BaSrH2Br4 (P1)

BaSrH2Br4 was modelled from BaHBr2 (Pm) by replacing 50% of the Ba by Sr in an ordered pattern, then rearranging the Sr and Ba atoms into a pattern of space group P1.

How was it computed?
We optimised the atoms and lattice with plane-wave r2SCAN in VASP. For comparison we relaxed it with the hybrid HSE06 (VASP).

Computing times, on virtual CPUs of a shared Intel Xeon server
Method | k-points | One run
r2SCAN (VASP) | 3×3×2 | not given
r2SCAN (GPAW) | 3×3×2 | 33 min on 8 CPUs
rMS-RPBEl (VASP) | 3×3×2 | not given
HSE06 (VASP) | 2×2×1 | not given
PBE0 (Quantum ESPRESSO) | 2×2×1 | not given
One run is the wall time to compute the 24-atom cell from scratch, at fixed geometry with those k-points, plus any analysis of its bands, orbitals and charges, which differs between methods. Semilocal runs correct the energies, forces and stresses of HSE06 (VASP) for a coarse k-mesh, and a single run's time leaves them out.

The formation energy's elemental references include the Br2 molecule. The HSE06 k-mesh is coarse, which can put its gap about 0.1 eV off.

Where are the atoms?
The crystal is triclinic (P1). Its primitive cell in extended XYZ format, in Å:
24
Lattice="5.9953 -4.8852 -0.0291 -3.4637 -0.0001 -7.7657 6.0029 9.7799 -0.0324" pbc="T T T"
H 1.35 -0.084 -4.269
H 7.436 4.925 -4.132
H 1.227 4.942 -4.137
H 7.069 4.902 -3.482
H 1.605 5.108 -3.514
H 1.3 -0.057 -3.524
Br 10.276 4.978 -2.696
Br 4.261 4.917 -2.555
Br 4.29 -0.152 -2.784
Br -0.51 0.054 -6.534
Br 5.512 4.91 -6.605
Br 5.591 -0.095 -6.515
Br 7.146 7.353 -1.534
Br 7.174 2.549 -1.559
Br 1.202 2.313 -1.679
Br 2.534 -2.554 -5.676
Br 2.464 7.396 -5.727
Br 2.435 2.491 -5.648
Sr 5.976 -4.883 -0.067
Sr 2.541 4.924 -7.751
Sr 5.5 -2.515 -4.343
Ba 6.017 -0.044 -0.073
Ba 5.494 7.352 -4.316
Ba 5.47 2.45 -4.315

What is known of its stability?
At 0 K, the machine-learned potential PET-OMat-S finds no imaginary vibration at the zone centre.

What does the calculation predict?
Method | Band gap (eV) | Formation energy (eV/atom) | Volume per atom (Å³) | Harmonic-mean electron mass (m_e)
r2SCAN | 5.29 | −1.935 | 28.52 | 0.777
HSE06 | 5.92 | −1.812 | 28.93 | n/a

In r2SCAN the gap is indirect; the valence edge is mainly Br p.